Crystal record: SnSi2Ge3 (C2/m)

The starting structure is that of Si (Fd-3m), with 1/2 of the Si replaced by Ge and 1/6 of the Si replaced by Sn in one ordered arrangement.

Our DFT code relaxed the cell in r2SCAN, with our DFT code's soft PAW datasets, plane waves to 500 eV, Gaussian smearing of 0.02 eV. That geometry also served for the hybrid HSE06 (our DFT code). A copy was also relaxed with PBEsol (our DFT code).

Computing times, on virtual CPUs of a shared AMD EPYC server
Method | k-points | One run
r2SCAN (our DFT code) | 6×3×6 | 98 s on 1 CPU
r2SCAN (VASP) | 6×3×6 | not given
PBEsol (our DFT code) | 6×3×6 | 76 s on 1 CPU
SCAN+rVV10 (VASP) | 6×3×6 | not given
LAK (VASP) | 6×3×6 | not given
HSEsol (our DFT code) | 3×2×3 | 71 s on 1 CPU
HSE06 (our DFT code) | 4×2×4 | 61 s on 2 CPUs
One run is the wall time to compute the 12-atom cell from scratch, at fixed geometry with those k-points, plus any analysis of its bands, orbitals and charges, which differs between methods. Semilocal runs correct the energies, forces and stresses of HSE06 (our DFT code) for a coarse k-mesh, and a single run's time leaves them out.

The HSE06 k-mesh is coarse, which can put its gap about 0.1 eV off.

The crystal is monoclinic (C2/m). Its primitive cell in POSCAR format:
SnSi2Ge3
1.0
0 4.0695 0
-1.8776 0 7.9103
8.8559 -2.0347 -0.0148
Si Ge Sn
4 6 2
Direct
0.0435 0.6338 0.0871
0.9565 0.3662 0.9129
0.3655 0.8062 0.7309
0.6345 0.1938 0.2691
0.3763 0.3193 0.7527
0.2917 0.0212 0.5833
0.7083 0.9788 0.4167
0.6237 0.6807 0.2473
0.2901 0.522 0.5801
0.7099 0.478 0.4199
0.0462 0.1604 0.0925
0.9538 0.8396 0.9075

At 0 K, PBEsol finds no imaginary vibration at the zone centre. In r2SCAN it is unstable against its elements.

Band gap (eV): r2SCAN gives 0.09, HSE06 gives 0.45, PBEsol gives 0.00
Formation energy (eV/atom): r2SCAN gives 0.082, PBEsol gives 0.076
Volume per atom (Å³): r2SCAN gives 23.75, PBEsol gives 23.64
Bulk modulus (GPa): PBEsol gives 67

The r2SCAN gap is so narrow that the bands may be crossed or inverted.